Relaxed structures: Be2ZnCd2SSe4

The Zn and Cd atoms of Be2ZnCd2SSe4 were arranged in different patterns on the sites that they share. All patterns used one cell of 20 atoms with 6 of these sites, and the atoms and the lattice relaxed.

Be2ZnCd2SSe4 (P1), Cm order with 42% unlike pairs, relaxed in HSE06 (VASP):
20
Lattice="-3.9209 0.0053 -5.5578 -3.9205 -0.0061 5.5576 1.9615 10.0438 2.7686" pbc="T T T"
Cd -5.881 0.077 -2.69
Cd -1.96 0.077 -2.69
Se -3.92 4.158 -1.603
S -3.921 0.14 -1.117
Se -3.921 7.776 -1.121
Be -3.921 5.824 -0.077
Zn -3.919 2.216 -0.043
Se -5.881 5.746 1.163
Se -1.96 5.746 1.164
Se -5.88 2.268 1.435
Se -1.959 2.268 1.435
Be -5.881 4.1 2.688
Be -1.96 4.101 2.688
Cd -5.881 7.876 2.71
Cd -1.96 7.876 2.71
Se -3.92 4.152 3.955
S -3.921 0.134 4.441
Se -3.921 7.77 4.437
Zn -3.918 2.211 5.515
Be -3.921 5.818 5.481

Be2ZnCd2SSe4 (P1), Cm order with 42% unlike pairs, relaxed in PBEsol (VASP):
20
Lattice="-3.8934 0.0051 -5.5281 -3.8917 -0.0062 5.5269 1.9482 9.9601 2.7538" pbc="T T T"
Cd -5.839 0.076 -2.68
Cd -1.946 0.077 -2.679
Se -3.892 4.113 -1.59
S -3.893 0.146 -1.115
Se -3.894 7.716 -1.119
Be -3.893 5.773 -0.067
Zn -3.888 2.192 -0.045
Se -5.839 5.701 1.161
Se -1.947 5.701 1.161
Se -5.836 2.244 1.415
Se -1.943 2.244 1.415
Be -5.838 4.06 2.686
Be -1.946 4.061 2.686
Cd -5.839 7.822 2.688
Cd -1.947 7.823 2.689
Se -3.891 4.107 3.938
S -3.892 0.14 4.412
Se -3.893 7.71 4.408
Zn -3.887 2.186 5.483
Be -3.892 5.768 5.461

Be2ZnCd2SSe4 (P1), Cm order with 42% unlike pairs, relaxed in r2SCAN (VASP):
20
Lattice="-3.9196 0.0059 -5.5566 -3.918 -0.0072 5.5555 1.9614 10.0498 2.7665" pbc="T T T"
Cd -5.879 0.081 -2.697
Cd -1.96 0.082 -2.696
Se -3.918 4.147 -1.594
S -3.919 0.151 -1.115
Se -3.922 7.785 -1.121
Be -3.92 5.828 -0.072
Zn -3.91 2.213 -0.048
Se -5.88 5.751 1.172
Se -1.961 5.751 1.173
Se -5.872 2.263 1.418
Se -1.953 2.264 1.418
Be -5.878 4.091 2.691
Be -1.959 4.092 2.691
Cd -5.881 7.892 2.702
Cd -1.962 7.892 2.702
Se -3.917 4.141 3.962
S -3.918 0.145 4.441
Se -3.921 7.778 4.435
Zn -3.909 2.206 5.508
Be -3.919 5.821 5.484

Be2ZnCd2SSe4 (Cm), Cm order with 67% unlike pairs, relaxed in HSE06 (VASP):
{"group": "Cm", "cell": {"a": 6.851, "b": 19.889, "c": 3.903, "beta": 124.72}, "sites": [["Be", "4b", 0.0146, 0.2947, 0.0147], ["Cd", "4b", 0.0088, 0.1084, 0.0089], ["S", "2a", 0.2444, 0, 0.2441], ["Se", "4b", 0.1984, 0.3935, 0.1984], ["Se", "4b", 0.2941, 0.2139, 0.2942], ["Zn", "2a", 0.4736, 0, 0.9732]]}

Be2ZnCd2SSe4 (started in Cm), Cm order with 67% unlike pairs, relaxed in PBEsol (VASP):
20
Lattice="-3.8743 0.0001 -5.5997 -3.8736 0 5.5993 1.9371 9.8629 2.7995" pbc="T T T"
Zn -5.81 0 -2.652
Zn -1.936 0 -2.652
Se -3.873 4.218 -1.645
S -3.873 0 -1.381
Se -3.875 7.775 -1.114
Cd -3.876 2.132 -0.054
Be -3.874 5.819 -0.072
Se -5.81 5.645 1.155
Se -1.936 5.645 1.155
Se -5.812 2.089 1.686
Se -1.938 2.089 1.686
Be -5.81 4.044 2.728
Be -1.936 4.044 2.728
Cd -5.812 7.731 2.745
Cd -1.938 7.731 2.745
Se -3.873 4.218 3.955
S -3.873 0 4.219
Se -3.874 7.774 4.486
Cd -3.875 2.132 5.545
Be -3.873 5.819 5.527

Be2ZnCd2SSe4 (started in Cm), Cm order with 67% unlike pairs, relaxed in r2SCAN (VASP):
20
Lattice="-3.9011 -0.0006 -5.6394 -3.8994 -0.0001 5.6382 1.9514 9.9353 2.8199" pbc="T T T"
Zn -5.841 -0.002 -2.667
Zn -1.941 -0.001 -2.667
Se -3.902 4.247 -1.655
S -3.894 0 -1.392
Se -3.902 7.836 -1.119
Cd -3.902 2.148 -0.052
Be -3.902 5.865 -0.081
Se -5.852 5.687 1.164
Se -1.952 5.688 1.165
Se -5.851 2.098 1.701
Se -1.951 2.098 1.701
Be -5.852 4.069 2.738
Be -1.951 4.07 2.738
Cd -5.851 7.787 2.767
Cd -1.951 7.787 2.767
Se -3.901 4.247 3.984
S -3.893 0 4.247
Se -3.901 7.836 4.52
Cd -3.901 2.148 5.587
Be -3.901 5.865 5.558

Be2ZnCd2SSe4 (Cc), P1 order with 58% unlike pairs, relaxed in PBEsol (VASP):
{"group": "Cc", "cell": {"a": 6.759, "b": 19.907, "c": 6.759, "beta": 109.42}, "sites": [["Be", "4a", 0.2439, 0.044, 0.0058], ["Be", "4a", 0.2447, 0.4582, 0.0067], ["Cd", "4a", 0.2436, 0.1438, 0.5058], ["Cd", "4a", 0.2578, 0.2513, 0.9914], ["S", "4a", 0.1483, 0.2586, 0.6006], ["Se", "4a", 0.1051, 0.0374, 0.6471], ["Se", "4a", 0.1074, 0.4576, 0.6416], ["Se", "4a", 0.1266, 0.1384, 0.0992], ["Se", "4a", 0.15, 0.364, 0.1238], ["Zn", "4a", 0.2475, 0.361, 0.5031]]}

Be2ZnCd2SSe4 (Cc), P1 order with 58% unlike pairs, relaxed in r2SCAN (VASP):
{"group": "Cc", "cell": {"a": 6.798, "b": 20.085, "c": 6.799, "beta": 109.33}, "sites": [["Be", "4a", 0.2432, 0.0442, 0.0064], ["Be", "4a", 0.2443, 0.4581, 0.0076], ["Cd", "4a", 0.2431, 0.1438, 0.5062], ["Cd", "4a", 0.2577, 0.2514, 0.9919], ["S", "4a", 0.1488, 0.2589, 0.6003], ["Se", "4a", 0.1057, 0.0374, 0.647], ["Se", "4a", 0.1081, 0.4573, 0.6408], ["Se", "4a", 0.1266, 0.1384, 0.0993], ["Se", "4a", 0.1499, 0.3641, 0.1235], ["Zn", "4a", 0.2477, 0.361, 0.5021]]}

Be2ZnCd2SSe4 (Cm), P1 order with 50% unlike pairs, relaxed in HSE06 (VASP):
{"group": "Cm", "cell": {"a": 6.81, "b": 20.061, "c": 6.808, "beta": 109.42}, "sites": [["Be", "4b", 0.008, 0.2054, 0.4923], ["Be", "4b", 0.008, 0.291, 0.9933], ["Cd", "2a", 0.4883, 0, 0.0041], ["Cd", "2a", 0.4929, 0.5, 0.5138], ["Cd", "4b", 0.0051, 0.3881, 0.4945], ["S", "2a", 0.0952, 0, 0.9057], ["S", "2a", 0.1041, 0.5, 0.3935], ["Se", "4b", 0.1001, 0.1115, 0.3782], ["Se", "4b", 0.1211, 0.3859, 0.8999], ["Se", "4b", 0.1403, 0.2059, 0.8573], ["Se", "4b", 0.1507, 0.285, 0.3532], ["Zn", "4b", 0.0014, 0.1069, 0.9978]]}

Be2ZnCd2SSe4 (Cm), P1 order with 50% unlike pairs, relaxed in PBEsol (VASP):
{"group": "Cm", "cell": {"a": 6.768, "b": 19.889, "c": 6.767, "beta": 109.49}, "sites": [["Be", "4b", 0.0064, 0.291, 0.9939], ["Be", "4b", 0.0074, 0.2051, 0.4937], ["Cd", "2a", 0.4879, 0, 0.0027], ["Cd", "2a", 0.4936, 0.5, 0.5144], ["Cd", "4b", 0.0054, 0.3884, 0.4944], ["S", "2a", 0.0951, 0, 0.9059], ["S", "2a", 0.1047, 0.5, 0.3924], ["Se", "4b", 0.1004, 0.1111, 0.3768], ["Se", "4b", 0.1224, 0.386, 0.8999], ["Se", "4b", 0.1397, 0.2052, 0.8578], ["Se", "4b", 0.1507, 0.285, 0.3534], ["Zn", "4b", 0.002, 0.1063, 0.9972]]}

Be2ZnCd2SSe4 (Cm), P1 order with 50% unlike pairs, relaxed in r2SCAN (VASP):
{"group": "Cm", "cell": {"a": 6.81, "b": 20.058, "c": 6.808, "beta": 109.4}, "sites": [["Be", "4b", 0.4921, 0.2951, 0.5075], ["Be", "4b", 0.4922, 0.2089, 0.0064], ["Cd", "2a", 0.0063, 0, 0.485], ["Cd", "2a", 0.0124, 0.5, 0.9976], ["Cd", "4b", 0.4946, 0.1117, 0.506], ["S", "2a", 0.3956, 0, 0.6074], ["S", "2a", 0.406, 0.5, 0.0929], ["Se", "4b", 0.3494, 0.2149, 0.6462], ["Se", "4b", 0.3606, 0.2949, 0.1419], ["Se", "4b", 0.3776, 0.114, 0.1003], ["Se", "4b", 0.3997, 0.389, 0.6231], ["Zn", "4b", 0.4985, 0.3934, 0.0021]]}
